Relaxed structures from a DFT study of interstitial P in LiTaO3 (R3c)

They can include metastable forms and reference structures, such as a clean host or a free molecule. Learned potentials proposed many of the starting structures, and made any amorphous part.

A periodic cell (Li16O48PTa16, charge -3), relaxed in r2SCAN:
81
Lattice="5.1374 -8.8982 0 -5.1374 -8.8982 0 -5.1374 -2.9661 -9.201" pbc="T T T"
Li -5.191 -11.737 -9.135
Li -0.034 -11.77 -9.039
Ta -5.165 -14.834 -8.462
Ta -7.781 -10.372 -8.461
Ta -2.5 -10.387 -8.544
Ta -5.164 -5.974 -8.506
O -1.698 -15.128 -7.601
O -6.608 -11.7 -7.608
O -1.873 -8.824 -7.565
O -4.203 -16.146 -7.477
O -6.808 -14.999 -7.515
O -4.442 -13.319 -7.518
O -1.486 -11.641 -7.547
O -4.165 -10.586 -7.532
O -7.071 -8.9 -7.466
O -4.161 -7.3 -7.509
O -4.523 -4.534 -7.418
O -4.169 -19.656 -7.346
Li -2.51 -13.309 -7.121
Li -5.089 -17.931 -6.995
Li -7.652 -13.245 -6.853
Li -5.167 -8.961 -6.927
Ta -2.617 -16.305 -6.201
Ta -5.103 -11.863 -6.196
Ta -2.542 -7.469 -6.227
Ta 0.029 -12.007 -5.996
O -1.356 -13.4 -5.667
O -3.227 -3.165 -5.405
O -6.103 -13.166 -5.263
O -6.074 -7.614 -5.255
O -3.583 -17.682 -5.246
O -3.521 -12.05 -5.162
O -0.673 -10.378 -5.19
O -5.766 -10.302 -5.25
O -3.552 -8.749 -5.212
O -0.906 -7.647 -5.243
O -3.131 -5.947 -5.227
O -3.282 -14.885 -5.149
Li -5.064 -6.009 -5.033
Li -7.672 -10.401 -4.68
Li -5.134 -14.735 -4.606
Li -2.586 -10.416 -4.517
Ta -2.377 -13.377 -3.933
Ta -5.164 -8.867 -3.909
Ta -0.01 -8.887 -3.911
Ta -2.599 -4.467 -3.886
P 0.179 -12.89 -3.606
O -1.282 -5.821 -3.191
O -4.517 -7.344 -2.956
O -1.655 -17.985 -2.931
O -4.106 -13.554 -2.914
O -2.138 -11.728 -2.887
O -4.21 -10.158 -2.877
O 1.026 -10.138 -2.894
O -1.657 -9.085 -2.906
O 0.7 -7.454 -2.865
O -1.886 -2.888 -2.94
O -1.751 -14.82 -2.825
Li -5.069 -11.922 -2.433
Li -2.506 -7.189 -2.347
Li 2.561 -7.474 -2.186
O -3.265 -5.183 -2.13
Li -0.03 -11.412 -1.937
Ta 0.018 -14.71 -1.721
Ta 0.031 -5.896 -1.707
Ta 2.606 -10.394 -1.621
Ta -2.632 -10.34 -1.568
O -1.065 -16.122 -0.688
O -1.166 -7.133 -0.711
O -0.648 -4.373 -0.71
O -0.673 -13.233 -0.62
O -3.581 -11.696 -0.579
O 1.525 -11.65 -0.633
O -0.966 -10.521 -0.584
O -3.311 -8.867 -0.569
O 1.935 -8.869 -0.616
O 1.579 -6.141 -0.581
O -0.938 -1.654 -0.558
Li -2.644 -4.564 -0.367
O 1.269 -15.143 -0.191
Li -2.578 -13.375 -0.078

A periodic cell (Li16O48PTa16, charge -1), relaxed in r2SCAN:
81
Lattice="5.1374 -8.8982 0 -5.1374 -8.8982 0 -5.1374 -2.9661 -9.201" pbc="T T T"
Li -5.206 -11.777 -9.061
Li -2.633 -7.448 -9.099
Li -0.006 -11.834 -9.05
Ta -7.783 -10.36 -8.509
Ta -2.505 -10.412 -8.51
Ta -5.146 -5.954 -8.457
Ta -5.182 -14.872 -8.447
O -1.701 -15.091 -7.61
O -7.081 -8.854 -7.568
O -4.221 -19.566 -7.465
O -4.135 -16.168 -7.525
O -6.812 -15.024 -7.47
O -4.492 -13.317 -7.527
O -6.695 -11.658 -7.549
O -1.541 -11.704 -7.5
O -4.209 -10.597 -7.532
O -1.931 -8.875 -7.503
O -4.155 -7.295 -7.494
O -4.501 -4.439 -7.502
Li -7.71 -13.293 -6.957
Li -2.566 -13.38 -6.907
Li 0.016 -8.964 -6.928
Li -5.18 -8.93 -6.9
Ta -2.571 -16.329 -6.215
Ta -5.064 -11.839 -6.224
Ta -2.559 -7.461 -6.188
Ta -0.047 -11.96 -6.036
O -1.12 -13.486 -5.551
O -3.586 -17.669 -5.299
O -6.068 -13.236 -5.268
O -6.037 -7.666 -5.29
O -3.176 -5.913 -5.265
O -3.431 -3.219 -5.265
O -3.257 -14.857 -5.244
O -3.462 -12.125 -5.244
O -5.77 -10.364 -5.215
O -0.697 -10.335 -5.238
O -3.532 -8.773 -5.178
O -0.903 -7.6 -5.22
Li -5.043 -6.043 -4.734
Li -2.582 -19.269 -4.613
Li -5.047 -14.83 -4.522
Li -2.606 -10.442 -4.512
Ta -2.389 -4.474 -4.001
Ta -2.441 -13.473 -3.924
Ta -5.131 -8.861 -3.88
Ta 0.001 -8.868 -3.944
O 1.006 -13.717 -3.124
P -0.345 -12.527 -3.083
O 1.197 -10.041 -3.011
O -1.6 -18 -2.885
O -1.731 -15.001 -2.948
O -4.19 -13.629 -2.93
O -2.257 -11.76 -2.912
O -4.202 -10.183 -2.863
O -4.503 -7.357 -2.942
O 0.616 -7.375 -2.927
O -1.556 -5.803 -2.947
O -1.899 -2.959 -2.914
O -1.553 -9.205 -2.849
Li -5.045 -11.951 -2.315
Li 2.475 -7.561 -2.241
Li -2.63 -7.329 -2.191
Li 0.097 -10.778 -1.787
Ta -0.152 -14.704 -1.669
Ta 2.665 -10.39 -1.598
Ta 0.024 -5.926 -1.59
Ta -2.67 -10.376 -1.541
O 1.483 -11.622 -0.67
O -1.06 -7.246 -0.656
O -3.59 -6.12 -0.654
O -0.655 -4.389 -0.659
O -1.041 -16.139 -0.62
O -3.594 -11.74 -0.569
O 1.923 -8.877 -0.626
O -3.311 -8.827 -0.626
O 1.608 -6.151 -0.569
O -0.89 -1.671 -0.582
O -1.053 -10.549 -0.476
O -0.74 -13.416 -0.357
Li 2.54 -13.358 -0.011

A periodic cell (Li16O48PTa16, charge +1), relaxed in r2SCAN:
81
Lattice="5.1374 -8.8982 0 -5.1374 -8.8982 0 -5.1374 -2.9661 -9.201" pbc="T T T"
Li -5.147 -11.869 -9.183
Li -7.716 -7.458 -9.186
Li 0.013 -11.887 -9.084
Ta -5.092 -14.816 -8.507
Ta -7.71 -10.36 -8.505
Ta -2.55 -10.426 -8.458
Ta -5.146 -5.914 -8.448
O -6.761 -15.055 -7.579
O -7.105 -8.8 -7.564
O -4.472 -4.332 -7.558
O -4.193 -19.444 -7.523
O -4.146 -16.143 -7.491
O -4.465 -13.282 -7.527
O -6.69 -11.676 -7.534
O -1.538 -11.674 -7.48
O -4.197 -10.552 -7.482
O -1.851 -8.857 -7.538
O -1.613 -14.968 -7.396
O -4.157 -7.201 -7.4
Li -7.664 -13.372 -7.005
Li -5.197 -8.924 -6.957
Li -2.572 -13.298 -6.818
Li 0.067 -8.934 -6.816
Ta -2.618 -16.298 -6.165
Ta -5.11 -11.82 -6.212
Ta 0.163 -11.814 -6.152
Ta -2.388 -7.466 -6.238
Li -4.709 -6.91 -5.581
O -2.98 -5.886 -5.259
O -3.588 -17.604 -5.172
O -6.043 -13.228 -5.216
O -5.755 -10.357 -5.182
O -0.588 -10.291 -5.163
O -3.572 -8.619 -5.193
O -6.165 -7.833 -5.222
O -0.833 -7.62 -5.202
O -3.241 -2.934 -5.238
O -3.196 -14.755 -5.139
O -1.264 -12.861 -5.08
O -3.575 -12.036 -5.132
P 0.025 -13.847 -4.791
Li -2.5 -19.123 -4.568
Li -2.515 -10.398 -4.556
Li 0.028 -5.999 -4.524
Ta -2.382 -4.369 -3.996
Ta -5.137 -8.942 -3.843
Ta -0.003 -8.924 -3.832
Ta -2.754 -13.338 -3.74
O 0.724 -13.457 -3.309
O -1.651 -18.011 -2.884
O -4.14 -10.233 -2.872
O -1.667 -9.097 -2.894
O -4.533 -7.347 -2.939
O 0.601 -7.317 -2.892
O -1.638 -5.705 -2.853
O -1.902 -2.919 -2.852
O -4.386 -13.473 -2.845
O -1.984 -11.826 -2.825
O 1 -10.21 -2.84
O -1.729 -14.623 -2.744
Li -2.609 -7.379 -2.325
Li 2.498 -7.435 -2.264
Li -0.065 -11.829 -2.232
Li -0.034 -2.912 -2.145
Ta -0.062 -14.901 -1.599
Ta 2.58 -10.385 -1.555
Ta -2.577 -10.367 -1.54
Ta -0.03 -5.938 -1.517
O -0.556 -13.27 -0.686
O -3.507 -6.127 -0.689
O -0.99 -16.17 -0.598
O -3.572 -11.695 -0.561
O 1.605 -11.729 -0.6
O -0.908 -10.571 -0.604
O -3.24 -8.835 -0.599
O 1.935 -8.837 -0.585
O -1.008 -7.277 -0.604
O 1.618 -6.123 -0.567
O -0.917 -1.683 -0.584
O -0.655 -4.401 -0.523
Li -2.518 -13.337 -0.076

A periodic cell (Li16O48PTa16, charge +3), relaxed in r2SCAN:
81
Lattice="5.1374 -8.8982 0 -5.1374 -8.8982 0 -5.1374 -2.9661 -9.201" pbc="T T T"
Li -2.562 -16.362 -9.099
Li -5.178 -11.851 -9.098
Li 0.034 -11.84 -9.102
Ta -7.71 -10.388 -8.594
Ta -5.191 -14.856 -8.419
Ta -2.56 -10.335 -8.423
Ta -5.099 -5.967 -8.42
O -4.16 -16.131 -7.474
O -6.84 -14.991 -7.454
O -1.643 -15.041 -7.493
O -4.504 -13.3 -7.497
O -1.562 -11.699 -7.492
O -4.183 -10.581 -7.478
O -1.856 -8.833 -7.458
O -4.152 -7.327 -7.456
O -4.497 -4.433 -7.483
O -4.145 -19.525 -7.444
O -6.705 -11.625 -7.447
O -7.13 -8.891 -7.449
Li -5.044 -17.827 -6.915
Li -7.726 -13.252 -6.92
Li -5.207 -8.965 -6.938
Li -2.568 -13.345 -6.787
Ta -2.557 -16.263 -6.158
Ta -5.098 -11.905 -6.161
Ta -0.049 -11.885 -6.159
Ta -2.57 -7.423 -6.241
Li -7.685 -10.351 -6.06
O -3.664 -17.539 -5.241
O -3.221 -14.751 -5.187
O -1.031 -13.208 -5.186
O -3.466 -12.079 -5.179
O -5.651 -10.296 -5.248
O -0.594 -10.335 -5.155
O -3.535 -3.312 -5.229
O -6.164 -13.147 -5.149
O -3.466 -8.762 -5.143
O -6.083 -7.655 -5.148
O -0.96 -7.526 -5.143
O -3.282 -5.969 -5.147
Li -0.096 -14.851 -4.523
Li -5.108 -14.737 -4.525
Li -2.496 -10.456 -4.529
Ta -2.573 -13.351 -3.851
Ta -4.968 -8.899 -3.942
Ta -0.092 -8.752 -3.939
Ta -2.652 -4.61 -3.941
P 2.565 -10.388 -3.844
O -1.72 -18.174 -2.948
O -1.568 -14.676 -2.879
O -4.224 -13.551 -2.88
O 0.913 -13.55 -2.865
O -1.919 -11.812 -2.886
O -4.139 -10.232 -2.864
O 1.18 -10.205 -2.941
O -1.616 -9.12 -2.872
O -4.518 -7.387 -2.878
O 0.661 -7.365 -2.871
O -1.568 -5.749 -2.874
O -2.034 -2.779 -2.944
Li -0.014 -11.885 -2.261
Li -2.568 -7.419 -2.283
Li 2.562 -7.393 -2.255
Li 0.018 -2.968 -2.258
Ta -0.04 -14.836 -1.551
Ta -2.55 -10.424 -1.551
Ta 0.02 -5.902 -1.55
Ta 2.569 -10.386 -1.218
O -1.027 -16.181 -0.602
O -0.658 -13.302 -0.567
O -3.561 -11.721 -0.561
O -0.897 -10.597 -0.592
O -3.214 -8.867 -0.607
O -0.991 -7.249 -0.603
O -3.508 -6.131 -0.597
O 1.651 -6.127 -0.561
O -0.654 -4.373 -0.6
O 1.577 -11.769 -0.518
O 1.863 -8.834 -0.522
O -0.871 -1.65 -0.523
Li -2.568 -13.35 -0.078

A periodic cell (Li16O48PTa16, charge +5), relaxed in r2SCAN:
81
Lattice="5.1374 -8.8982 0 -5.1374 -8.8982 0 -5.1374 -2.9661 -9.201" pbc="T T T"
Li -7.677 -16.286 -9.184
Li -2.609 -16.3 -9.188
Li -5.13 -11.899 -9.192
Ta -7.633 -10.327 -8.543
Ta -2.654 -10.344 -8.541
Ta -5.131 -6.028 -8.546
Ta -5.139 -14.83 -8.344
O -4.242 -19.37 -7.54
O -1.568 -15.034 -7.479
O -1.653 -11.783 -7.544
O -6.744 -11.64 -7.481
O -4.25 -10.591 -7.522
O -1.959 -8.916 -7.489
O -7.038 -8.822 -7.52
O -4.116 -7.286 -7.523
O -4.381 -4.442 -7.54
O -4.105 -16.128 -7.416
O -6.776 -15.074 -7.416
O -4.524 -13.29 -7.416
Li -5.182 -17.679 -7.031
Li -7.589 -13.365 -7.019
Li -2.639 -13.439 -7.029
Li -5.135 -8.896 -6.829
Ta 0.001 -11.867 -6.663
Ta -2.505 -16.38 -6.177
Ta -5.121 -11.779 -6.176
Ta -2.657 -7.442 -6.175
O -3.101 -14.725 -5.232
O -6.25 -13.125 -5.234
O -5.788 -10.3 -5.19
O -3.594 -8.763 -5.189
O -0.927 -7.748 -5.232
O -6.029 -7.626 -5.184
O -3.229 -5.913 -5.151
O -3.537 -17.636 -5.144
O -3.52 -12.044 -5.133
O -0.79 -13.004 -5.029
O 1.374 -11.976 -5.029
O -0.595 -10.619 -5.024
Li -5.136 -14.827 -4.834
Li -7.666 -10.368 -4.607
Li -2.603 -10.354 -4.609
Li -5.142 -5.969 -4.612
P -0.004 -11.863 -3.979
Ta -2.634 -13.412 -3.917
Ta -0.022 -8.811 -3.917
Ta -2.487 -4.474 -3.916
Ta -5.141 -8.895 -3.846
O 0.723 -13.14 -3.061
O -1.466 -11.859 -3.055
O 0.739 -10.6 -3.056
O -1.667 -18.062 -2.897
O -1.588 -14.643 -2.882
O -4.21 -13.529 -2.893
O -4.071 -10.204 -2.895
O -1.611 -9.107 -2.885
O 0.664 -7.387 -2.899
O -4.53 -7.312 -2.905
O -1.595 -5.779 -2.897
O -1.941 -2.943 -2.897
Li -5.098 -11.823 -2.333
Li 2.578 -7.467 -2.317
Li -2.618 -7.394 -2.321
Li 0.003 -11.861 -1.667
Ta -0.002 -5.933 -1.602
Ta -0.076 -14.829 -1.547
Ta 2.597 -10.449 -1.545
Ta -2.529 -10.323 -1.546
O -3.55 -11.715 -0.671
O 1.902 -8.867 -0.678
O -3.496 -6.116 -0.667
O -1.013 -16.145 -0.606
Li -5.138 -8.9 -0.6
O -3.197 -8.854 -0.597
O -0.99 -7.258 -0.616
O 1.635 -6.127 -0.611
O -0.657 -4.42 -0.613
O -0.933 -1.704 -0.596
O -0.613 -13.303 -0.525
O 1.554 -11.683 -0.527
O -0.938 -10.612 -0.52

A periodic cell (Li16O48PTa16, charge -2, atomic moments summing to 0.8 μB), relaxed in r2SCAN:
81
Lattice="5.1374 -8.8982 0 -5.1374 -8.8982 0 -5.1374 -2.9661 -9.201" pbc="T T T"
Li -5.17 -11.816 -9.15
Li -0.031 -11.794 -9.073
Ta -5.145 -14.834 -8.477
Ta -7.768 -10.373 -8.457
Ta -2.496 -10.411 -8.532
Ta -5.18 -5.965 -8.493
O -6.626 -11.724 -7.606
O -1.884 -8.827 -7.571
O -4.173 -16.174 -7.519
O -1.68 -15.056 -7.521
O -6.794 -15.025 -7.548
O -4.454 -13.308 -7.545
O -1.515 -11.671 -7.513
O -4.175 -10.582 -7.547
O -7.063 -8.884 -7.479
O -4.171 -7.275 -7.495
O -4.198 -19.567 -7.395
O -4.532 -4.503 -7.425
Li -5.127 -17.876 -6.962
Li -7.661 -13.3 -6.891
Li -2.545 -13.293 -6.888
Li -5.148 -8.943 -6.915
Ta -2.615 -16.321 -6.207
Ta -5.118 -11.847 -6.23
Ta -2.537 -7.467 -6.234
Ta 0.086 -11.949 -6.028
O -3.186 -3.12 -5.451
O -1.233 -13.335 -5.404
O -6.042 -13.203 -5.27
O -5.749 -10.295 -5.256
O -0.895 -7.658 -5.25
O -3.086 -5.912 -5.28
O -3.57 -17.668 -5.225
O -3.308 -14.85 -5.202
O -3.507 -12.062 -5.227
O -0.65 -10.373 -5.185
O -3.547 -8.739 -5.216
O -6.078 -7.607 -5.245
Li -5.051 -5.991 -5.143
Li -7.641 -10.386 -4.64
Li -0.043 -5.94 -4.561
Li -2.571 -10.434 -4.546
Ta -2.605 -13.401 -3.88
Ta -5.151 -8.86 -3.913
Ta -0.009 -8.891 -3.9
Ta -2.476 -4.45 -3.931
P 0.35 -12.969 -3.594
O -1.409 -5.888 -3.071
O -4.476 -7.329 -2.961
O -1.847 -2.839 -2.978
O -1.637 -17.956 -2.932
O -4.263 -13.537 -2.937
O -2.109 -11.798 -2.921
O -4.189 -10.17 -2.894
O 1.032 -10.141 -2.888
O -1.651 -9.123 -2.903
O 0.678 -7.412 -2.896
O -1.796 -14.762 -2.814
Li -5.121 -11.872 -2.316
Li -2.538 -7.343 -2.307
Li 2.536 -7.466 -2.188
O -3.443 -4.839 -2.17
Li -0.097 -11.449 -2.009
Ta -0.01 -14.735 -1.75
Ta -2.647 -10.368 -1.566
Ta 2.611 -10.383 -1.624
Ta -0.026 -5.95 -1.621
O -1.043 -16.113 -0.666
O -1.1 -7.231 -0.668
O -0.699 -4.405 -0.654
O -0.639 -13.255 -0.638
O -3.602 -11.734 -0.607
O 1.542 -11.613 -0.619
O -0.974 -10.56 -0.608
O -3.291 -8.911 -0.551
O 1.952 -8.84 -0.644
O 1.58 -6.129 -0.595
O -0.915 -1.673 -0.589
O -3.711 -6.308 -0.398
Li -2.699 -4.521 -0.382
Li -2.554 -13.379 -0.048

A periodic cell (Li16O48PTa16, atomic moments summing to 0.7 μB), relaxed in r2SCAN:
81
Lattice="5.1374 -8.8982 0 -5.1374 -8.8982 0 -5.1374 -2.9661 -9.201" pbc="T T T"
Li -0.007 -11.865 -9.104
Li -2.606 -7.451 -9.122
Li -5.196 -11.804 -9.042
Ta -5.168 -14.855 -8.467
Ta -7.73 -10.374 -8.511
Ta -2.568 -10.423 -8.498
Ta -5.148 -5.972 -8.47
O -4.117 -16.158 -7.56
O -1.68 -15.046 -7.568
O -7.068 -8.846 -7.576
O -4.23 -19.525 -7.509
O -6.805 -15.062 -7.498
O -4.507 -13.318 -7.517
O -6.711 -11.673 -7.524
O -1.568 -11.73 -7.532
O -4.229 -10.607 -7.522
O -1.937 -8.886 -7.522
O -4.158 -7.296 -7.494
O -4.482 -4.431 -7.536
Li -5.12 -17.814 -6.954
Li -7.696 -13.341 -6.962
Li -5.176 -8.924 -6.886
Li -2.567 -13.37 -6.844
Ta -2.563 -16.324 -6.222
Ta -5.076 -11.858 -6.184
Ta -0.008 -11.903 -6.189
Ta -2.571 -7.461 -6.194
O -1.043 -13.342 -5.419
O -3.596 -17.654 -5.319
O -6.102 -13.241 -5.253
O -6.036 -7.658 -5.291
O -3.216 -14.829 -5.247
O -3.481 -12.135 -5.229
O -5.78 -10.363 -5.207
O -0.675 -10.379 -5.223
O -3.534 -8.785 -5.194
O -0.908 -7.616 -5.243
O -3.187 -5.915 -5.243
O -3.489 -3.214 -5.225
Li -5.059 -6.021 -4.715
Li 2.538 -10.367 -4.61
Li -5.05 -14.843 -4.546
Li -2.593 -10.454 -4.524
Ta -0.002 -8.876 -3.96
Ta -2.429 -4.473 -3.981
Ta -2.453 -13.485 -3.873
Ta -5.131 -8.872 -3.897
O 0.962 -13.651 -3.026
P -0.352 -12.507 -2.992
O 1.212 -10.028 -3.035
O -4.48 -7.351 -2.958
O -1.591 -17.984 -2.884
O -1.719 -15.009 -2.922
O -4.199 -13.626 -2.913
O -2.273 -11.753 -2.918
O -4.206 -10.169 -2.857
O -1.545 -9.215 -2.851
O 0.589 -7.361 -2.948
O -1.582 -5.793 -2.923
O -1.901 -2.956 -2.917
Li -5.053 -11.936 -2.313
Li 2.435 -7.572 -2.272
Li -2.599 -7.376 -2.223
Li 0.099 -10.684 -1.781
Ta -0.125 -14.865 -1.603
Ta 2.675 -10.384 -1.611
Ta 0.015 -5.933 -1.596
Ta -2.676 -10.373 -1.538
O 1.476 -11.598 -0.683
O -3.569 -6.15 -0.657
O -1.008 -16.206 -0.585
O -3.59 -11.752 -0.581
O 1.913 -8.869 -0.642
O -3.304 -8.822 -0.627
O -1.043 -7.267 -0.643
O 1.62 -6.165 -0.587
O -0.665 -4.403 -0.638
O -0.884 -1.687 -0.598
O -0.699 -13.405 -0.468
O -1.06 -10.536 -0.464
Li 2.52 -13.35 -0.025

A periodic cell (Li16O48PTa16, charge +2, atomic moments summing to 0.7 μB), relaxed in r2SCAN:
81
Lattice="5.1374 -8.8982 0 -5.1374 -8.8982 0 -5.1374 -2.9661 -9.201" pbc="T T T"
Li -2.588 -16.342 -9.167
Li -5.128 -11.891 -9.191
Li -5.136 -3.009 -9.175
Ta -5.097 -14.806 -8.508
Ta -7.685 -10.356 -8.506
Ta -2.56 -10.426 -8.46
Ta -5.153 -5.928 -8.476
O -6.758 -15.058 -7.581
O -4.219 -19.419 -7.512
O -4.132 -16.125 -7.49
O -4.478 -13.267 -7.532
O -6.717 -11.678 -7.486
O -1.557 -11.69 -7.462
O -4.207 -10.547 -7.487
O -1.849 -8.868 -7.538
O -7.104 -8.811 -7.547
O -4.127 -7.212 -7.456
O -4.504 -4.356 -7.511
O -1.592 -14.987 -7.386
Li -7.705 -13.394 -6.988
Li -5.185 -8.918 -6.963
Li -5.073 -17.776 -6.819
Li -2.586 -13.322 -6.835
Ta -2.62 -16.297 -6.158
Ta -5.112 -11.806 -6.223
Ta 0.151 -11.76 -6.229
Ta -2.383 -7.469 -6.237
Li -4.736 -6.849 -5.73
O -2.957 -5.871 -5.285
O -3.575 -17.618 -5.172
O -5.997 -13.222 -5.178
O -3.517 -12.039 -5.169
O -5.753 -10.366 -5.174
O -0.598 -10.285 -5.197
O -3.579 -8.603 -5.204
O -6.146 -7.806 -5.227
O -0.816 -7.625 -5.217
O -3.342 -3.07 -5.246
O -3.171 -14.737 -5.14
O -1.127 -12.874 -4.999
P -0.036 -13.966 -4.582
Li -2.53 -10.35 -4.554
Li -2.525 -19.198 -4.547
Li 0.064 -6.03 -4.549
Ta -2.337 -4.42 -3.981
Ta -2.794 -13.276 -3.752
Ta -5.141 -8.91 -3.848
Ta -0.002 -8.917 -3.836
O 0.75 -13.478 -3.249
O -1.651 -18.004 -2.883
O -4.134 -10.207 -2.883
O 1 -10.218 -2.863
O -1.662 -9.086 -2.899
O -4.538 -7.339 -2.907
O 0.609 -7.316 -2.896
O -1.92 -2.918 -2.889
O -1.672 -14.565 -2.807
O -4.386 -13.466 -2.822
O -1.993 -11.798 -2.829
O -1.632 -5.75 -2.84
Li -2.625 -7.393 -2.331
Li 2.519 -7.416 -2.315
Li -0.071 -11.814 -2.218
Li -0.042 -2.875 -2.164
Ta -0.059 -14.894 -1.551
Ta 2.565 -10.381 -1.566
Ta -2.579 -10.352 -1.543
Ta -0.022 -5.951 -1.509
O -0.58 -13.274 -0.664
O -3.506 -6.121 -0.66
O -1.001 -16.181 -0.593
O -3.582 -11.674 -0.57
O 1.592 -11.727 -0.613
O -0.911 -10.565 -0.608
O -3.244 -8.822 -0.583
O 1.933 -8.846 -0.582
O -0.994 -7.29 -0.571
O 1.631 -6.129 -0.573
O -0.923 -1.697 -0.6
O -0.665 -4.418 -0.523
Li -2.539 -13.314 -0.025

A periodic cell (Li16O48PTa16, charge +4, atomic moments summing to 0.8 μB), relaxed in r2SCAN:
81
Lattice="5.1374 -8.8982 0 -5.1374 -8.8982 0 -5.1374 -2.9661 -9.201" pbc="T T T"
Li -5.202 -11.861 -9.104
Li 0.04 -11.812 -9.105
Li -7.679 -7.476 -9.103
Ta -7.708 -10.387 -8.626
Ta -5.174 -14.876 -8.41
Ta -2.586 -10.338 -8.413
Ta -5.09 -5.944 -8.41
O -4.146 -19.531 -7.467
O -1.632 -15.058 -7.467
O -6.826 -15.012 -7.454
O -4.52 -13.306 -7.469
O -1.558 -11.682 -7.465
O -6.7 -11.623 -7.468
O -7.135 -8.892 -7.466
O -1.881 -8.834 -7.455
O -4.14 -7.303 -7.452
O -4.171 -16.157 -7.419
O -4.199 -10.559 -7.421
O -4.473 -4.431 -7.428
Li -5.083 -17.857 -6.955
Li -7.683 -13.273 -6.964
Li -5.213 -8.917 -6.964
Li -2.57 -13.348 -6.788
Ta -2.535 -16.286 -6.154
Ta -5.125 -11.914 -6.16
Ta -0.045 -11.856 -6.158
Ta -2.567 -7.42 -6.245
Li -7.704 -10.377 -6.129
O -3.2 -14.785 -5.173
O -6.187 -13.177 -5.183
O -1.009 -13.177 -5.17
O -3.502 -12.082 -5.167
O -0.608 -10.298 -5.188
O -3.506 -8.779 -5.17
O -6.044 -7.665 -5.181
O -0.924 -7.548 -5.166
O -3.277 -5.924 -5.174
O -3.491 -17.707 -5.126
O -5.88 -10.366 -5.131
O -3.476 -3.078 -5.126
Li -0.093 -14.846 -4.537
Li -5.102 -14.742 -4.536
Li -2.505 -10.458 -4.542
Ta -2.571 -13.352 -3.851
P 2.567 -10.382 -3.857
Ta -4.971 -8.9 -3.938
Ta -0.088 -8.757 -3.934
Ta -2.65 -4.6 -3.94
O -1.762 -18.159 -2.996
O 1.19 -10.245 -2.99
O -2.002 -2.744 -2.997
O -1.566 -14.673 -2.878
O -4.22 -13.553 -2.88
O 0.911 -13.557 -2.877
O -1.922 -11.814 -2.885
O -4.131 -10.231 -2.874
O -1.594 -9.125 -2.87
O -4.536 -7.406 -2.873
O 0.655 -7.359 -2.881
O -1.576 -5.721 -2.873
Li -5.1 -11.863 -2.27
Li -0.019 -11.903 -2.273
Li -2.569 -7.417 -2.284
Li 2.55 -7.382 -2.268
Ta -0.051 -14.839 -1.55
Ta -2.539 -10.432 -1.548
Ta 0.021 -5.888 -1.549
Ta 2.568 -10.384 -1.228
O -1.043 -16.172 -0.588
O -0.647 -13.305 -0.556
O -3.564 -11.707 -0.551
O -0.892 -10.614 -0.581
O -3.211 -8.865 -0.625
O -0.992 -7.248 -0.622
O -3.506 -6.132 -0.616
O -0.642 -4.36 -0.591
O 1.6 -11.773 -0.501
O 1.85 -8.851 -0.505
O 1.64 -6.133 -0.548
O -0.88 -1.627 -0.504
Li -2.568 -13.348 -0.088

A periodic cell (Li16O48PTa16, charge +3), relaxed in r2SCAN:
81
Lattice="5.1374 -8.8982 0 -5.1374 -8.8982 0 -5.1374 -2.9661 -9.201" pbc="T T T"
Li -7.654 -7.395 -9.194
Li -2.557 -7.365 -9.134
Ta -5.212 -14.868 -8.503
Ta -7.641 -10.321 -8.548
Ta -2.641 -10.247 -8.542
Ta -5.061 -5.933 -8.463
Li -2.678 -13.872 -8.31
O -1.578 -15.213 -7.569
O -4.637 -13.247 -7.621
O -4.209 -19.38 -7.53
O -4.115 -16.068 -7.471
O -6.82 -15.037 -7.517
O -6.819 -11.725 -7.454
O -4.216 -10.584 -7.53
O -7.054 -8.899 -7.465
O -1.897 -8.81 -7.505
O -4.094 -7.252 -7.478
O -4.544 -4.351 -7.445
O -1.609 -11.542 -7.237
Li -5.132 -17.675 -6.871
Li -2.607 -4.541 -6.871
Li -5.127 -8.866 -6.831
P -2.308 -12.787 -6.436
Ta -5.301 -11.873 -6.285
Ta -2.542 -16.299 -6.154
Ta 0.282 -11.653 -6.198
Ta -2.542 -7.423 -6.154
O -3.336 -12.083 -5.388
O -1.113 -13.037 -5.333
O -3.543 -17.622 -5.194
O -6.07 -13.191 -5.166
O -5.718 -10.342 -5.223
O -0.571 -10.311 -5.155
O -3.528 -8.736 -5.179
O -6.022 -7.622 -5.204
O -0.886 -7.601 -5.192
O -3.17 -5.842 -5.213
O -3.371 -3.109 -5.152
O -3.13 -14.772 -5.117
Li -5.085 -14.826 -4.662
Li -7.613 -10.299 -4.552
Li -5.089 -5.941 -4.639
Li -2.486 -10.341 -4.518
Ta -5.09 -8.9 -3.889
Ta 0.029 -8.85 -3.862
Ta -2.545 -4.48 -3.838
Ta -2.59 -13.418 -3.694
O -1.614 -18.015 -2.923
O 0.928 -13.554 -2.922
O -4.251 -13.504 -2.878
O -1.919 -11.823 -2.924
O -4.116 -10.233 -2.913
O 1.02 -10.193 -2.882
O -1.626 -9.091 -2.907
O -4.482 -7.365 -2.891
O 0.697 -7.338 -2.877
O -1.569 -5.807 -2.86
O -1.88 -2.941 -2.877
O -1.554 -14.703 -2.848
Li -2.584 -7.454 -2.354
Li -2.537 -16.364 -2.3
Li 0.006 -11.844 -2.261
Li 0.01 -2.942 -2.221
Ta 2.587 -10.385 -1.665
Ta -2.56 -10.348 -1.585
Ta -0.04 -5.936 -1.579
Ta 0.046 -14.863 -1.547
O -0.922 -10.607 -0.655
O -0.639 -13.313 -0.624
O -3.569 -11.678 -0.6
O 1.58 -11.669 -0.587
O -3.208 -8.825 -0.615
O -0.936 -7.296 -0.562
O -3.428 -6.101 -0.606
O 1.671 -6.087 -0.607
O -0.596 -4.412 -0.607
O -0.948 -16.152 -0.54
O 2.032 -8.862 -0.547
O -0.993 -1.707 -0.499
Li 0.095 -8.989 -0.067
Li -5.115 -8.929 -0.109
